Computed properties of YAu2Tl (Fm-3m)

YAu2Tl was modelled from SmAg2In (Fm-3m) by replacing Sm by Y, then replacing Ag by Au, then replacing In by Tl.

The geometry is from r2SCAN (our DFT code, 500 eV cutoff) under symmetry constraints. Values from the hybrid HSE06 (our DFT code), PBEsol (VASP) and the machine-learned potential PET-OMat-S follow a separate relaxation.

Computing times, on virtual CPUs of a shared AMD EPYC server
Method | k-points | One run
r2SCAN (our DFT code) | 10×10×10 | 22 s on 1 CPU
r2SCAN (VASP) | 10×10×10 | not given
PBEsol (VASP) | 10×10×10 | not given
mBEEF (VASP) | 10×10×10 | not given
SCAN (GPAW) | 10×10×10 | not given
HSE06 (our DFT code) | 8×8×8 | 35 s on 4 CPUs
PET-OMat-S | n/a | under 1 s on 1 CPU
One run is the wall time to compute the 4-atom cell from scratch, at fixed geometry with those k-points, plus any analysis of its bands, orbitals and charges, which differs between methods.

A machine-learned potential finds that this structure, once disturbed, distorts and gains at least 17 meV per atom. The Fermi velocity is from interpolated bands, which at times puts it 10 to 20% too low. HSE06 tends to make a metal's bands too wide and its moments too large, so a GGA is often nearer to measurement. The density of states is a broadened average over interpolated bands, and can be 20% or more from the value at the Fermi level itself.

Cubic, Fm-3m (No. 225), with a = 7.041 Å
Au 8c (1/4, 1/4, 1/4)
Tl 4b (0, 0, 1/2)
Y 4a (0, 0, 0)

Property | Method and value
Formation energy (eV/atom) | r2SCAN gives −0.616, HSE06 gives −0.603, PBEsol gives −0.588, PET-OMat-S gives −0.545
Volume per atom (Å³) | r2SCAN gives 21.82, HSE06 gives 21.73, PBEsol gives 21.05, PET-OMat-S gives 22.39
Bulk modulus (GPa) | HSE06 gives 84, PBEsol gives 94
Density of states at E_F (states/eV per atom) | r2SCAN gives 0.42, HSE06 gives 0.35, PBEsol gives 0.42
Shear modulus (GPa) | HSE06 gives 20, PBEsol gives 19
Highest phonon at Γ (cm⁻¹) | r2SCAN gives 123, HSE06 gives 130, PBEsol gives 132, PET-OMat-S gives 92
Mean Fermi velocity (10⁵ m/s) | r2SCAN gives 8.9, HSE06 gives 10.0, PBEsol gives 8.7

It has no band gap in r2SCAN. It has none in HSE06 either.

At 0 K, r2SCAN finds no imaginary vibration at the zone centre, though PET-OMat-S finds almost no stiffness against one strain.